Relaxed structures: Mn2C

A uniaxial stress strained Mn2C along [010]. Positive strain is tensile. The atoms and the rest of the lattice relaxed, so that the only stress is the imposed one.

Mn2C (Pnnm), spin-polarized, relaxed in WC (GPAW):
{"group": "Pnnm", "cell": {"a": 4.351, "b": 4.619, "c": 2.803}, "sites": [["C", "2a", 0, 0, 0], ["Mn", "4g", 0.244, 0.3499, 0]]}

Mn2C (Pnnm), spin-polarized, relaxed in MS-PBEl (VASP) (doubtful):
{"group": "Pnnm", "cell": {"a": 4.523, "b": 4.743, "c": 2.893}, "sites": [["C", "2a", 0, 0, 0], ["Mn", "4g", 0.23, 0.8263, 0.5]]}

Mn2C (Pnnm), -0.8% uniaxial strain along [010], spin-polarized, relaxed in PBEsol (VASP):
{"group": "Pnnm", "cell": {"a": 4.353, "b": 4.575, "c": 2.801}, "sites": [["C", "2a", 0, 0, 0], ["Mn", "4g", 0.2458, 0.3495, 0]]}

Mn2C (Pnnm), +0.8% uniaxial strain along [010], spin-polarized, relaxed in PBEsol (VASP):
{"group": "Pnnm", "cell": {"a": 4.336, "b": 4.649, "c": 2.787}, "sites": [["C", "2a", 0, 0, 0], ["Mn", "4g", 0.2453, 0.3479, 0]]}

Mn2C (Pnnm), +0.8% uniaxial strain along [010], spin-polarized, relaxed in SCAN (VASP) (doubtful):
{"group": "Pnnm", "cell": {"a": 4.506, "b": 4.782, "c": 2.907}, "sites": [["C", "2a", 0, 0, 0], ["Mn", "4g", 0.2288, 0.8271, 0.5]]}

Mn2C (Pnnm), +1.6% uniaxial strain along [010], spin-polarized, relaxed in PBEsol (VASP):
{"group": "Pnnm", "cell": {"a": 4.329, "b": 4.686, "c": 2.779}, "sites": [["C", "2a", 0, 0, 0], ["Mn", "4g", 0.2449, 0.3473, 0]]}

Mn2C (Pnnm), +1.6% uniaxial strain along [010], spin-polarized, relaxed in WC (GPAW):
{"group": "Pnnm", "cell": {"a": 4.335, "b": 4.693, "c": 2.789}, "sites": [["C", "2a", 0, 0, 0], ["Mn", "4g", 0.2435, 0.3484, 0]]}

Mn2C (Pnnm), +1.6% uniaxial strain along [010], spin-polarized, relaxed in MS-PBEl (VASP) (doubtful):
{"group": "Pnnm", "cell": {"a": 4.493, "b": 4.818, "c": 2.886}, "sites": [["C", "2a", 0, 0, 0], ["Mn", "4g", 0.2306, 0.8257, 0.5]]}

Mn2C (Pnnm), +1.6% uniaxial strain along [010], spin-polarized, relaxed in SCAN (VASP) (doubtful):
{"group": "Pnnm", "cell": {"a": 4.482, "b": 4.82, "c": 2.902}, "sites": [["C", "2a", 0, 0, 0], ["Mn", "4g", 0.231, 0.8283, 0.5]]}

Mn2C (Pnnm), +1.6% uniaxial strain along [010], other dimensions held, spin-polarized, relaxed in PBEsol (VASP):
{"group": "Pnnm", "cell": {"a": 4.344, "b": 4.686, "c": 2.794}, "sites": [["C", "2a", 0, 0, 0], ["Mn", "4g", 0.2465, 0.3467, 0]]}

Mn2C (Pnnm), +1.6% uniaxial strain along [010], other dimensions held, spin-polarized, relaxed in SCAN (VASP) (doubtful):
{"group": "Pnnm", "cell": {"a": 4.522, "b": 4.82, "c": 2.912}, "sites": [["C", "2a", 0, 0, 0], ["Mn", "4g", 0.2235, 0.8232, 0.5]]}
